Relaxed structures: ZrHf3Si4

Hydrostatic pressure was applied to ZrHf3Si4. The atoms and the lattice relaxed at each pressure.

ZrHf3Si4 (Pmm2), at 3 GPa, relaxed in PBE (VASP):
{"group": "Pmm2", "cell": {"a": 3.876, "b": 7.619, "c": 4.696}, "sites": [["Hf", "1a", 0, 0, 0.0361], ["Hf", "1b", 0, 0.5, 0.0675], ["Hf", "1d", 0.5, 0.5, 0.5673], ["Si", "2g", 0, 0.2512, 0.5515], ["Si", "2h", 0.5, 0.2509, 0.0484], ["Zr", "1c", 0.5, 0, 0.5353]]}

ZrHf3Si4 (Pmm2), at 6 GPa, relaxed in PBE (VASP):
{"group": "Pmm2", "cell": {"a": 3.855, "b": 7.607, "c": 4.617}, "sites": [["Hf", "1a", 0, 0, 0.0437], ["Hf", "1b", 0, 0.5, 0.0592], ["Hf", "1d", 0.5, 0.5, 0.5591], ["Si", "2g", 0, 0.2512, 0.5509], ["Si", "2h", 0.5, 0.251, 0.0495], ["Zr", "1c", 0.5, 0, 0.5433]]}

ZrHf3Si4 (Pmm2), at 9 GPa, relaxed in PBE (VASP):
{"group": "Pmm2", "cell": {"a": 3.837, "b": 7.599, "c": 4.542}, "sites": [["Hf", "1a", 0, 0, 0.0499], ["Hf", "1b", 0, 0.5, 0.0521], ["Hf", "1d", 0.5, 0.5, 0.5521], ["Si", "2g", 0, 0.2512, 0.5506], ["Si", "2h", 0.5, 0.251, 0.0505], ["Zr", "1c", 0.5, 0, 0.5499]]}

ZrHf3Si4 (Pmm2), at 12 GPa, relaxed in PBE (VASP):
{"group": "Pmm2", "cell": {"a": 3.822, "b": 7.599, "c": 4.467}, "sites": [["Hf", "1a", 0, 0, 0.0509], ["Hf", "1b", 0, 0.5, 0.0506], ["Hf", "1d", 0.5, 0.5, 0.5506], ["Si", "2g", 0, 0.2511, 0.5507], ["Si", "2h", 0.5, 0.251, 0.0508], ["Zr", "1c", 0.5, 0, 0.5509]]}
